Crystal record: BaAgSn3 (I4mm)

This crystal was derived from BaPdSn3 (I4mm) by replacing Pd by Cu, then replacing Cu by Ag.

r2SCAN: meta-GGA DFT (our DFT code), gave the structure
HSE06: hybrid DFT (our DFT code), relaxed for itself
PBEsol: plane-wave DFT (our DFT code), relaxed for itself
PET-OMat-S: machine-learned potential, relaxed for itself

Computing times, on virtual CPUs of a shared AMD EPYC server
Method | k-points | One run
r2SCAN (our DFT code) | 8×8×8 | 74 s on 1 CPU
PBEsol (our DFT code) | 8×8×8 | 45 s on 1 CPU
r2SCAN+rVV10 (our DFT code) | 8×8×8 | 43 s on 1 CPU
TM (VASP) | 8×8×8 | not given
HSE06 (our DFT code) | 7×7×7 | 55 s on 6 CPUs
PET-OMat-S | n/a | under 1 s on 1 CPU
One run is the wall time to compute the 5-atom cell from scratch, at fixed geometry with those k-points, plus any analysis of its bands, orbitals and charges, which differs between methods.

HSE06 tends to make a metal's bands too wide and its moments too large, so a GGA is often nearer to measurement. The density of states is a broadened average over interpolated bands, and can be 20% or more from the value at the Fermi level itself.

Formation energy (eV/atom): r2SCAN gives −0.444, HSE06 gives −0.429, PBEsol gives −0.482, PET-OMat-S gives −0.420
Volume per atom (Å³): r2SCAN gives 29.04, HSE06 gives 29.04, PBEsol gives 28.00, PET-OMat-S gives 29.83
Bulk modulus (GPa): HSE06 gives 47, PBEsol gives 52, PET-OMat-S gives 43
Density of states at E_F (states/eV per atom): r2SCAN gives 0.25, HSE06 gives 0.23, PBEsol gives 0.27
Highest phonon at Γ (cm⁻¹): r2SCAN gives 158, HSE06 gives 165, PBEsol gives 167, PET-OMat-S gives 154

It has no band gap in r2SCAN. It has none in HSE06 either.

At 0 K, r2SCAN finds no imaginary vibration at the zone centre.

data_BaAgSn3
_symmetry_space_group_name_H-M 'I4mm'
_symmetry_Int_Tables_number 107
_cell_length_a 5.048
_cell_length_b 5.048
_cell_length_c 11.394
_cell_angle_alpha 90
_cell_angle_beta 90
_cell_angle_gamma 90
loop_
_atom_site_label
_atom_site_fract_x
_atom_site_fract_y
_atom_site_fract_z
Ag1 0 0 0.3561
Sn1 0 0 0.5979
Sn2 0 0.5 0.2444
Ba1 0 0 0.9951